Sr4CoNbO8 (Cmmm)

The starting structure is Materials Project mp-1218456.

Method
VASP relaxed the atoms and the lattice in PBE+U, with PBE PAW potentials (O, Co, Sr_sv, Nb_pv), a 520 eV cutoff, Gaussian smearing of 0.05 eV, U = 3.32 eV on Co d and 5×5×4 k-points along the computed cell's own vectors. r2SCAN was run once at that geometry, with no U, from the same starting spins. The spins are collinear and spin–orbit coupling is left out, so no moment has an orbital part. An atom's moment is the part within a sphere round it, so the atoms' moments needn't add up to the cell's.

Computing times, on virtual CPUs of a shared Intel Xeon server
Method | k-points | Work | Runs | Total CPU time
PBE+U (VASP) | 5×5×4 | 1 cell of 14 atoms, relaxed | 15 | 13 h
r2SCAN (VASP) | 5×5×4 | 1 cell of 14 atoms, fixed geometry | 1 | 41 min
A total includes any relaxation, mostly from another method's geometry, and further runs for band edges, spin states, other properties or references, whose cells and meshes can differ.

The PBE+U formation energy is against the pure elements, each relaxed by the same method but with no U on Co. It includes the fitted corrections of Wang et al. (2021) that the Materials Project uses: −0.687 eV for each O and −1.638 eV for each Co. In a test on known compounds, such values lay typically 0.05 eV per atom from measured enthalpies, and over 0.18 in one case of ten. It doesn't show whether the crystal is stable against other compounds.

Structure
The crystal is orthorhombic (Cmmm). Its 14-atom cell in extended XYZ format, in Å:
14
Lattice="2.7586 -6.3939 0 2.7586 6.3939 0 0 0 5.4991" pbc="T T T"
O 2.759 -4.374 0
O 2.759 2.06 2.75
O 2.759 -2.06 2.75
O 2.759 4.374 0
O 4.163 0 4.148
O 1.354 0 1.351
O 1.354 0 4.148
O 4.163 0 1.351
Co 0 0 0
Sr 2.759 -1.902 0
Sr 2.759 4.551 2.75
Sr 2.759 -4.551 2.75
Sr 2.759 1.902 0
Nb 2.759 0 2.75

Spin moments in μB, in the same order of atoms:
PBE+U: 0.00 0.00 0.00 0.00 0.00 0.00 0.00 0.00 0.00 0.00 0.00 0.00 0.00 0.00
r2SCAN: 0.00 0.00 0.00 0.00 0.00 0.00 0.00 0.00 0.00 0.00 0.00 0.00 0.00 0.00

Results
Property | Method and value
Net spin moment of the 14-atom cell | PBE+U gives 0.00 μB, r2SCAN gives 0.01 μB
Formation energy | PBE+U gives −2.908 eV/atom
Volume | PBE+U gives 13.86 Å³ per atom

In PBE+U the state given has no atom with a moment of 0.1 μB or more, and a gap at the computed k-points. Its spins started with sizes of 0.6 μB on Co and 0.6 μB on Nb. The crystal was first relaxed from a start with parallel spins, and two other patterns of signs were then tried at that geometry. Both ended with much the same moments as the first. An order that wasn't tried may lie lower. The same was done from high starting moments on Co, which ended 8 meV per atom higher, with up to 3.1 μB on Co. The relaxation kept the symmetry of the atoms and their starting spins. Any distortions of under 0.02 Å were then averaged out.